Relaxed structures: TiTaAl2

In TiTaAl2 at 3 GPa, every Ta atom was replaced by Nb or Mo. Each began in the structure of TiTaAl2, and the atoms and the lattice relaxed at 3 GPa within its symmetry.

TiNbAl2 (Pmmm), at 3 GPa, relaxed in PBEsol (VASP):
{"group": "Pmmm", "cell": {"a": 2.8, "b": 4.037, "c": 5.564}, "sites": [["Al", "2q", 0, 0, 0.253], ["Nb", "1f", 0.5, 0.5, 0], ["Ti", "1h", 0.5, 0.5, 0.5]]}

TiMoAl2 (Pmmm), at 3 GPa, relaxed in PBEsol (VASP):
{"group": "Pmmm", "cell": {"a": 2.708, "b": 4.075, "c": 5.421}, "sites": [["Al", "2q", 0, 0, 0.2456], ["Mo", "1f", 0.5, 0.5, 0], ["Ti", "1h", 0.5, 0.5, 0.5]]}
